Sr2NiPdSe4 (C2/m)

This crystal was built from SrPdSe2 (Cmcm) by replacing 50% of the Pd by Ni in an ordered pattern.

We optimised the atoms and lattice with plane-wave r2SCAN in VASP, keeping the symmetry. We then ran G0W0@r2SCAN (VASP) on the result. For comparison we relaxed it with PBEsol (VASP) and the machine-learned potential PET-OMat-S.

Computing times, on virtual CPUs of a shared AMD EPYC server
Method | k-points | One run
r2SCAN (VASP) | 6×6×7 | not given
r2SCAN (GPAW) | 6×6×7 | 9.1 min on 8 CPUs
PBEsol (VASP) | 6×6×7 | not given
MVS (VASP) | 6×6×7 | not given
HSE06 (VASP) | 4×4×4 | not given
G0W0@r2SCAN (VASP) | 3×3×3 | not given
evGW@r2SCAN (VASP) | 3×3×3 | not given
PET-OMat-S | n/a | under 1 s on 1 CPU
One run is the wall time to compute the 8-atom cell from scratch, at fixed geometry with those k-points, plus any analysis of its bands, orbitals and charges, which differs between methods.

A machine-learned potential finds that this structure, once disturbed, distorts and gains at least 11 meV per atom. The G0W0@r2SCAN gap is rough, as its basis and k-mesh aren't fully converged. The properties listed below are for a state with no moment on Ni.

The crystal is monoclinic (C2/m). Its primitive cell in extended XYZ format, in Å:
8
Lattice="3.4809 -5.236 0.059 -3.4809 -5.236 0.059 0 0.0653 -5.5699" pbc="T T T"
Se -1.824 -4.132 -1.408
Se 1.824 -6.274 -4.044
Se -1.824 -6.274 -4.044
Se 1.824 -4.132 -1.408
Sr 0 -6.745 -1.295
Sr 0 -3.662 -4.157
Ni 0 0.033 -2.785
Pd 0 0 0

Sr has 8 Se at 3.10 to 3.38 Å.

Method | Band gap (eV) | Formation energy (eV/atom) | Volume per atom (Å³)
r2SCAN | 0.13 | −1.249 | 25.38
G0W0@r2SCAN | 0.41 | n/a | n/a
PBEsol | 0.00 | −1.072 | 24.36
PET-OMat-S | n/a | −1.065 | 25.65

evGW@r2SCAN tends to overestimate gaps. The self-consistent evGW@r2SCAN in the program VASP gives a band gap of 0.62 eV. The hybrid HSE06 in the program VASP disagrees on the band gap, giving 1.00 eV.

At 0 K, PET-OMat-S finds a vibration that is very soft or unstable.